Pt12GaGeSn2 (I4/mmm)

This crystal was modelled from Pt6GaSn (P4/mmm; itself made from Pt3Ga by substitution) by replacing 50% of the Ga by Ge in an ordered pattern.

How was it computed?
The geometry is from PBE (VASP, 500 eV cutoff) under symmetry constraints. Values from the machine-learned potential PET-OMat-S follow a separate relaxation.

Computing times, on virtual CPUs of a shared server
Method | k-points | One run
PBE (VASP) | 6×6×6 | 3.2 min on 4 CPUs
PET-OMat-S | n/a | under 1 s on 1 CPU
One run is the wall time to compute the 16-atom cell from scratch, at fixed geometry with those k-points, plus any analysis of its bands, orbitals and charges, which differs between methods.

The density of states is a broadened average over interpolated bands, and can be 20% or more from the value at the Fermi level itself.

Where are the atoms?
data_Pt12GaGeSn2
_symmetry_space_group_name_H-M 'I4/mmm'
_symmetry_Int_Tables_number 139
_cell_length_a 5.676
_cell_length_b 5.676
_cell_length_c 15.977
_cell_angle_alpha 90
_cell_angle_beta 90
_cell_angle_gamma 90
loop_
_atom_site_label
_atom_site_fract_x
_atom_site_fract_y
_atom_site_fract_z
Ge1 0 0 0
Ga1 0 0 0.5
Sn1 0 0 0.2488
Pt1 0 0.5 0.25
Pt2 0.251 0.251 0.1209
Pt3 0 0.5 0

What does the calculation predict?
Method | Formation energy (eV/atom) | Volume per atom (Å³) | Density of states within 0.4 eV of E_F (states/eV per atom)
PBE | −0.359 | 16.09 | 0.39
PET-OMat-S | −0.361 | 16.08 | n/a

It has no band gap in PBE, and the states at the Fermi level are mainly Pt d.

What is known of its stability?
At 0 K, PET-OMat-S finds it unstable, with imaginary vibration at the zone centre (down to 39i cm⁻¹). Its PBE energy of mixing from Pt6GaSn and Pt6GeSn in the P4/mmm structure is −6 meV/atom.